Relaxed structures: NaO

Biaxial strain was applied to NaO in the (010) plane. Positive strain is tensile. The atoms and the rest of the lattice relaxed, so that the only stress is the imposed one.

NaO (Immm), relaxed in PBE (VASP):
{"group": "Immm", "cell": {"a": 3.623, "b": 4.904, "c": 6.144}, "sites": [["Na", "4i", 0, 0, 0.2723], ["O", "4g", 0, 0.3428, 0]]}

NaO (Immm), relaxed in r2SCAN+D3(BJ) (GPAW):
{"group": "Immm", "cell": {"a": 3.527, "b": 4.821, "c": 6.012}, "sites": [["Na", "4i", 0, 0, 0.2714], ["O", "4g", 0, 0.3422, 0]]}

NaO (Immm), -1.2% biaxial strain in the (010) plane, relaxed in PBE (VASP):
{"group": "Immm", "cell": {"a": 3.579, "b": 4.94, "c": 6.07}, "sites": [["Na", "4i", 0, 0, 0.2702], ["O", "4g", 0, 0.344, 0]]}

NaO (Immm), -1.2% biaxial strain in the (010) plane, relaxed in r2SCAN+D3(BJ) (GPAW):
{"group": "Immm", "cell": {"a": 3.485, "b": 4.861, "c": 5.94}, "sites": [["Na", "4i", 0, 0, 0.2689], ["O", "4g", 0, 0.3436, 0]]}

NaO (Immm), -2.4% biaxial strain in the (010) plane, relaxed in PBE (VASP):
{"group": "Immm", "cell": {"a": 3.536, "b": 4.977, "c": 5.996}, "sites": [["Na", "4i", 0, 0, 0.2679], ["O", "4g", 0, 0.3453, 0]]}

NaO (Immm), -2.4% biaxial strain in the (010) plane, relaxed in r2SCAN+D3(BJ) (GPAW):
{"group": "Immm", "cell": {"a": 3.442, "b": 4.902, "c": 5.868}, "sites": [["Na", "4i", 0, 0, 0.2661], ["O", "4g", 0, 0.345, 0]]}

NaO (Immm), -3.6% biaxial strain in the (010) plane, relaxed in PBE (VASP):
{"group": "Immm", "cell": {"a": 3.493, "b": 5.014, "c": 5.922}, "sites": [["Na", "4i", 0, 0, 0.2655], ["O", "4g", 0, 0.3465, 0]]}

NaO (Immm), -3.6% biaxial strain in the (010) plane, relaxed in r2SCAN+D3(BJ) (GPAW):
{"group": "Immm", "cell": {"a": 3.4, "b": 4.943, "c": 5.796}, "sites": [["Na", "4i", 0, 0, 0.2633], ["O", "4g", 0, 0.3463, 0]]}

NaO (Immm), -3.6% biaxial strain in the (010) plane, other dimensions held, relaxed in PBE (VASP):
{"group": "Immm", "cell": {"a": 3.493, "b": 4.904, "c": 5.922}, "sites": [["Na", "4i", 0, 0, 0.2671], ["O", "4g", 0, 0.3436, 0]]}

NaO (Immm), -3.6% biaxial strain in the (010) plane, other dimensions held, relaxed in r2SCAN+D3(BJ) (GPAW):
{"group": "Immm", "cell": {"a": 3.4, "b": 4.821, "c": 5.796}, "sites": [["Na", "4i", 0, 0, 0.2657], ["O", "4g", 0, 0.3431, 0]]}
